Computed properties of BaCaIr2O8 (C2)

BaCaIr2O8 was built from BaIrO4 (C2/c) by replacing 50% of the Ba by Ca in an ordered pattern.

r2SCAN: meta-GGA DFT (VASP), gave the structure
PBEsol: plane-wave DFT (VASP), relaxed for itself
MACE-MPA-0: machine-learned potential, relaxed for itself

Computing times, on virtual CPUs of a shared Intel Xeon server
Method | k-points | One run
r2SCAN (VASP) | 6×6×6 | not given
r2SCAN (GPAW) | 6×6×6 | 15 min on 8 CPUs
PBEsol (VASP) | 6×6×6 | not given
HSE06 (VASP) | 4×4×3 | not given
MACE-MPA-0 | n/a | under 1 s on 1 CPU
One run is the wall time to compute the 12-atom cell from scratch, at fixed geometry with those k-points, plus any analysis of its bands, orbitals and charges, which differs between methods.

r2SCAN tends to overstate a metal's moments. r2SCAN often misses the gap of magnetic compounds like this one. The density of states is a broadened average over interpolated bands, and can be 20% or more from the value at the Fermi level itself. Bulk BaCaIr2O8 was computed with parallel spins. At its relaxed geometry under PBEsol, one antiparallel start ends about 20 meV per magnetic atom higher, and no other order was tried.

The crystal is monoclinic (C2). Its primitive cell in extended XYZ format, in Å:
12
Lattice="3.6375 -4.5628 -0.0614 3.6375 4.5628 -0.0614 -2.5245 0 5.6592" pbc="T T T"
O 3.876 -1.309 -0.01
O 3.755 1.217 0.017
O 2.137 -1.309 2.717
O 2.257 1.217 2.69
O 1.446 0.016 0.388
O 3.5 0.061 4.714
O 4.566 0.016 2.318
O -0.012 0.061 3.652
Ca 1.744 -3.263 4.183
Ba 3.006 3.358 1.353
Ir 1.744 0.008 4.183
Ir 3.006 -0.072 1.353

At 0 K, MACE-MPA-0 finds it unstable against strain.

Property | r2SCAN | PBEsol | MACE-MPA-0
Formation energy (eV/atom) | −1.546 | −1.487 | −1.579
Spin moment per atom (μB) | 0.17 | 0.17 | n/a
Volume per atom (Å³) | 15.54 | 15.30 | 16.09
Density of states within 0.4 eV of E_F (states/eV per atom) | 0.43 | 0.60 | n/a

It has no band gap in r2SCAN, and the states at the Fermi level are mainly Ir d and O p.